MnCO3 (R-3c)

The starting structure is Materials Project mp-18814.

Method
VASP relaxed the atoms and the lattice in PBE+U, with PBE PAW potentials (C, O, Mn_pv), a 520 eV cutoff, Gaussian smearing of 0.05 eV, U = 3.9 eV on Mn d and 6×6×6 k-points along the computed cell's own vectors. r2SCAN was run once at that geometry, with no U, from the same starting spins. The spins are collinear and spin–orbit coupling is left out, so no moment has an orbital part. An atom's moment is the part within a sphere round it, so the atoms' moments needn't add up to the cell's. In a test, such moments on V to Ni lay typically 0.2 to 0.4 μB from measured ordered moments. In a test, a search of spin orders like the one below ended with antiparallel spins for three in four known antiferromagnets, and with parallel ones for seven in eight ferromagnets.

Computing times, on virtual CPUs of a shared Intel Xeon server
Method | k-points | Work | Runs | Total CPU time
PBE+U (VASP) | 6×6×6 | 1 cell of 10 atoms, relaxed | 8 | 44 min
r2SCAN (VASP) | 6×6×6 | 1 cell of 10 atoms, fixed geometry | 1 | 14 min
A total includes any relaxation, mostly from another method's geometry, and further runs for band edges, spin states, other properties or references, whose cells and meshes can differ.

The PBE+U formation energy is against the pure elements, each relaxed by the same method but with no U on Mn. It includes the fitted corrections of Wang et al. (2021) that the Materials Project uses: −0.687 eV for each O and −1.668 eV for each Mn. In a test on known compounds, such values lay typically 0.05 eV per atom from measured enthalpies, and over 0.18 in one case of ten. It doesn't show whether the crystal is stable against other compounds.

Structure
The crystal is trigonal (R-3c). Its 10-atom cell in fractional coordinates:
a, b, c = 5.986, 5.986, 5.986 Å; α, β, γ = 47.68°, 47.68°, 47.68°
C 0.25 0.25 0.25
C 0.75 0.75 0.75
O 0.75 0.0185 0.4815
O 0.4815 0.75 0.0185
O 0.0185 0.4815 0.75
O 0.9815 0.5185 0.25
O 0.5185 0.25 0.9815
O 0.25 0.9815 0.5185
Mn 0.5 0.5 0.5
Mn 0 0 0

Spin moments in μB, in the same order of atoms:
PBE+U: 0.00 0.00 0.00 0.00 0.00 0.00 0.00 0.00 4.65 −4.65
r2SCAN: 0.00 0.00 0.00 0.00 0.00 0.00 0.00 0.00 4.59 −4.59

Results
Net spin moment of the 10-atom cell: PBE+U gives 0.00 μB, r2SCAN gives 0.00 μB
Formation energy: PBE+U gives −2.014 eV/atom
Volume: PBE+U gives 10.74 Å³ per atom

In PBE+U the state given has antiparallel spins that cancel, and a gap at the computed k-points. Its spins started with sizes of 5 μB on Mn. The crystal was first relaxed from a start with parallel spins, and two other patterns of signs were then tried at that geometry. The lower lay 10 meV per atom of Mn below the first state, so it was relaxed in its turn and is the one given. The first had parallel spins, with a net moment of 10.00 μB for this cell. So small a difference leaves the true order open. The relaxation kept the symmetry of the atoms and their starting spins. Any distortions of under 0.02 Å were then averaged out.

Experiment
The measured lattice constant c is 15.6484 Å (Liang et al., 2020; the middle of 7 reports), while PBE+U gives 15.883 Å. The measured lattice constant a is 4.773 Å (Maslen et al., 1995; the middle of 6 reports), while PBE+U gives 4.839 Å. The measured formation enthalpy is −1.85 eV/atom at 298 K (quoted by Duan et al., 2016; one of 2 reports; it is an enthalpy at finite temperature), while PBE+U gives −2.014 eV/atom. The measured magnetic order is antiferromagnetic (quoted by “Heat capacities and entropies of rhodochrosite (MnCO3) and siderite (FeCO3) between 5 and 600 K”, 1984).